Relaxed structures: SiO2

One point defect at a time was put into SiO2: O vacancy (site 2 of 2); Si vacancy; Cu interstitial. The perfect cell has 36 atoms. Its lattice was held, and the atoms relaxed.

A neutral Cu interstitial in SiO2 (P6322), 36-atom cell, spin-polarized, relaxed in PBE:
{"group": "P321", "cell": {"a": 8.835, "c": 8.629}, "sites": [["Cu", "1a", 0, 0, 0], ["O", "3e", 0, 0.6275, 0], ["O", "3f", 0, 0.3003, 0.5], ["O", "6g", 0.0492, 0.5264, 0.7247], ["O", "6g", 0.1432, 0.8566, 0.7655], ["O", "6g", 0.1908, 0.3848, 0.2414], ["Si", "6g", 0.0003, 0.3272, 0.6862], ["Si", "6g", 0.0008, 0.6586, 0.1859]]}
